Crystal record: Ti4GaGeN2 (P-6m2)

The starting structure is a calculated one from the Open Quantum Materials Database.

How was it computed?
We optimised the atoms and lattice with plane-wave r2SCAN, keeping the symmetry. For comparison we relaxed it with PBEsol.

Computing times, on virtual CPUs of a shared AMD EPYC server
Method | k-points | One run
r2SCAN | 13×13×3 | 42 s on 1 CPU
PBEsol | 13×13×3 | 33 s on 1 CPU
r2SCAN+D3(BJ)-ATM | 13×13×3 | 23 s on 1 CPU
HSE06 | 11×11×3 | 47 s on 4 CPUs
HISS | 11×11×3 | 53 s on 4 CPUs
PBEsol+DMFT (w2dynamics) | 20×20×4 | not given
One run is the wall time to compute the 8-atom cell from scratch, at fixed geometry with those k-points, plus any analysis of its bands, orbitals and charges, which differs between methods. DMFT's k-points and times are for primitive cells, which can have fewer atoms, and one run covers its bands and all the iterations of its loop.

The resistivity is only the part that phonons cause in a perfect, ordered crystal, by the Boltzmann equation with harmonic phonons and no thermal expansion. In tests, half of 74 compounds measured 1.1 to 2 times r2SCAN's value, or 1.2 to 2.1 times PBEsol's, in part from their defects. A quarter measured more, carbides often several times as much, and a few about a third less than was computed. The mean over directions is the inverse of the mean conductivity, and is near a polycrystal's value.

Where are the atoms?
The crystal is hexagonal (P-6m2). Its primitive cell in extended XYZ format, in Å:
8
Lattice="3.0065 0 0 -1.5033 2.6037 0 0 0 13.0876" pbc="T T T"
N 1.503 0.868 3.299
N 1.503 0.868 9.789
Ti 0 0 4.472
Ti 0 0 8.615
Ti 0 1.736 2.161
Ti 0 1.736 10.926
Ga 0 0 0
Ge 0 1.736 6.544

What does the calculation predict?
Property | Method and value
Formation energy (eV/atom) | r2SCAN gives −1.319, PBEsol gives −1.352
Volume per atom (Å³) | r2SCAN gives 12.81, PBEsol gives 12.56
Resistivity from phonons at 300 K (mean over directions), in μΩ cm | r2SCAN gives 25.4, PBEsol gives 21.9
Bulk modulus (GPa) | PBEsol gives 178

It has no band gap in r2SCAN, and the states at the Fermi level are mainly Ti d. It has none in HSE06 or HISS either. Dynamical mean-field theory (PBEsol+DMFT in w2dynamics; U = 4.6 eV and J = 0.57 eV on Ti d; a static U of 6 eV on N p) describes the paramagnet at 600 K. Such results depend on U and J, and some true Mott insulators stay metals. The paramagnet is a Fermi liquid. It has a mass enhancement of 1.2 and no large unscreened d moment.

What is known of its stability?
At 0 K, r2SCAN finds no imaginary vibration in a supercell of 400 atoms.